Relaxed structures: MgO

Films of MgO with (001) faces were cut to different thicknesses. Each has the bulk's composition, and bare surfaces. The in-plane lattice was held at the bulk's, and all atoms relaxed.

The (001) surface of MgO (Fm-3m), 6.3 Å film, relaxed in PW91 (VASP):
6
Lattice="2.9996 0 0 0 2.9996 0 0 0 17.2098" pbc="T T F"
O 0 0 6.456
Mg 1.5 1.5 6.504
Mg 0 0 8.605
O 1.5 1.5 8.605
Mg 1.5 1.5 10.706
O 0 0 10.754

The (001) surface of MgO (Fm-3m), 6.3 Å film, relaxed in LDA (SIESTA):
6
Lattice="2.9565 0 0 0 2.9565 0 0 0 17.2098" pbc="T T F"
O 0 0 6.495
Mg 1.478 1.478 6.534
Mg 0 0 8.605
O 1.478 1.478 8.605
O 0 0 10.715
Mg 1.478 1.478 10.676

The (001) surface of MgO (Fm-3m), 8.4 Å film, relaxed in PW91 (VASP):
8
Lattice="2.9996 0 0 0 2.9996 0 0 0 19.3146" pbc="T T F"
O 0 0 6.447
Mg 1.5 1.5 6.496
Mg 0 0 8.591
O 1.5 1.5 8.6
O 0 0 10.715
Mg 1.5 1.5 10.724
Mg 0 0 12.818
O 1.5 1.5 12.868

The (001) surface of MgO (Fm-3m), 8.4 Å film, relaxed in LDA (SIESTA):
8
Lattice="2.9565 0 0 0 2.9565 0 0 0 19.3146" pbc="T T F"
O 0 0 6.502
Mg 1.478 1.478 6.543
Mg 0 0 8.607
O 1.478 1.478 8.617
O 0 0 10.698
Mg 1.478 1.478 10.708
Mg 0 0 12.772
O 1.478 1.478 12.813

The (001) surface of MgO (Fm-3m), 10.5 Å film, relaxed in PW91 (VASP):
10
Lattice="2.9996 0 0 0 2.9996 0 0 0 21.4195" pbc="T T F"
O 0 0 6.437
Mg 1.5 1.5 6.486
Mg 0 0 8.582
O 1.5 1.5 8.59
O 0 0 10.71
Mg 1.5 1.5 10.71
Mg 0 0 12.837
O 1.5 1.5 12.83
Mg 1.5 1.5 14.933
O 0 0 14.982

The (001) surface of MgO (Fm-3m), 10.5 Å film, relaxed in LDA (SIESTA):
10
Lattice="2.9565 0 0 0 2.9565 0 0 0 21.4195" pbc="T T F"
O 0 0 6.509
Mg 1.478 1.478 6.55
Mg 0 0 8.616
O 1.478 1.478 8.623
O 0 0 10.71
Mg 1.478 1.478 10.71
Mg 0 0 12.804
O 1.478 1.478 12.796
O 0 0 14.91
Mg 1.478 1.478 14.87

The (001) surface of MgO (Fm-3m), 12.6 Å film, relaxed in r2SCAN (VASP):
12
Lattice="2.9662 0 0 0 2.9662 0 0 0 23.5244" pbc="T T F"
O 0 0 6.493
Mg 1.483 1.483 6.538
Mg 0 0 8.612
O 1.483 1.483 8.619
O 0 0 10.713
Mg 1.483 1.483 10.715
Mg 0 0 12.809
O 1.483 1.483 12.811
O 0 0 14.905
Mg 1.483 1.483 14.912
Mg 0 0 16.986
O 1.483 1.483 17.031

The (001) surface of MgO (Fm-3m), 12.6 Å film, relaxed in PW91 (VASP):
12
Lattice="2.9996 0 0 0 2.9996 0 0 0 23.5244" pbc="T T F"
O 0 0 6.428
Mg 1.5 1.5 6.478
Mg 0 0 8.573
O 1.5 1.5 8.581
O 0 0 10.7
Mg 1.5 1.5 10.701
Mg 0 0 12.823
O 1.5 1.5 12.824
O 0 0 14.943
Mg 1.5 1.5 14.951
Mg 0 0 17.047
O 1.5 1.5 17.096

The (001) surface of MgO (Fm-3m), 12.6 Å film, relaxed in LDA (SIESTA):
12
Lattice="2.9565 0 0 0 2.9565 0 0 0 23.5244" pbc="T T F"
O 0 0 6.517
Mg 1.478 1.478 6.558
Mg 0 0 8.623
O 1.478 1.478 8.631
O 0 0 10.717
Mg 1.478 1.478 10.718
Mg 0 0 12.806
O 1.478 1.478 12.808
O 0 0 14.893
Mg 1.478 1.478 14.901
Mg 0 0 16.967
O 1.478 1.478 17.007
